Relaxed structures: Rb3OI

In Rb3OI, one I atom in 6 was replaced by S or Br. All runs used one cell of 30 atoms, in which the atoms and the lattice relaxed.

Rb3OI (P63/mmc), relaxed in SOGGA11 (VASP):
{"group": "P6_3/mmc", "cell": {"a": 8.729, "c": 7.484}, "sites": [["I", "2d", "1/3", "2/3", 0.75], ["O", "2a", 0, 0, 0], ["Rb", "6h", 0.1392, 0.2783, 0.25]]}

S substituting for I in Rb3OI (P63/mmc), 1 in 6, spin-polarized, relaxed in r2SCAN (our DFT code):
{"group": "R32", "cell": {"a": 13.338, "c": 20.325}, "sites": [["I", "6c", 0, 0, 0.1648], ["I", "9d", 0, 0.33, 0], ["O", "18f", 0.0005, 0.663, 0.0827], ["Rb", "9d", 0, 0.8182, 0], ["Rb", "9e", 0, 0.5167, 0.5], ["Rb", "18f", 0.0045, 0.8291, 0.3355], ["Rb", "18f", 0.0218, 0.5193, 0.1677], ["S", "3b", 0, 0, 0.5]]}

S substituting for I in Rb3OI (P63/mmc), 1 in 6, spin-polarized, relaxed in PBEsol (our DFT code):
{"group": "R32", "cell": {"a": 13.213, "c": 20.098}, "sites": [["I", "6c", 0, 0, 0.3353], ["I", "9e", 0, 0.3297, 0.5], ["O", "18f", 0.0012, 0.663, 0.5827], ["Rb", "9d", 0, 0.5173, 0], ["Rb", "9e", 0, 0.8182, 0.5], ["Rb", "18f", 0.005, 0.8294, 0.835], ["Rb", "18f", 0.0224, 0.5192, 0.6679], ["S", "3a", 0, 0, 0]]}

Br substituting for I in Rb3OI (P63/mmc), 1 in 6, relaxed in r2SCAN (our DFT code):
{"group": "R32", "cell": {"a": 13.381, "c": 20.948}, "sites": [["Br", "3b", 0, 0, 0.5], ["I", "6c", 0, 0, 0.166], ["I", "9d", 0, 0.3323, 0], ["O", "18f", 0.0012, 0.6707, 0.4166], ["Rb", "9d", 0, 0.8162, 0], ["Rb", "9e", 0, 0.519, 0.5], ["Rb", "18f", 0.002, 0.8201, 0.332], ["Rb", "18f", 0.0075, 0.5172, 0.1674]]}

Br substituting for I in Rb3OI (P63/mmc), 1 in 6, relaxed in PBEsol (our DFT code):
{"group": "R32", "cell": {"a": 13.255, "c": 20.721}, "sites": [["Br", "3b", 0, 0, 0.5], ["I", "6c", 0, 0, 0.166], ["I", "9d", 0, 0.3323, 0], ["O", "18f", 0.0011, 0.6705, 0.4166], ["Rb", "9d", 0, 0.8165, 0], ["Rb", "9e", 0, 0.5186, 0.5], ["Rb", "18f", 0.002, 0.8202, 0.3321], ["Rb", "18f", 0.007, 0.5169, 0.1674]]}

Br substituting for I in Rb3OI (P63/mmc), 1 in 6, relaxed in SOGGA11 (VASP):
{"group": "R32", "cell": {"a": 15.017, "c": 22.43}, "sites": [["Br", "3a", 0, 0, 0], ["I", "6c", 0, 0, 0.3351], ["I", "9e", 0, 0.3317, 0.5], ["O", "18f", 0.0016, 0.6711, 0.9167], ["Rb", "9d", 0, 0.531, 0], ["Rb", "9e", 0, 0.8046, 0.5], ["Rb", "18f", 0.0028, 0.8092, 0.8324], ["Rb", "18f", 0.0063, 0.5277, 0.6675]]}
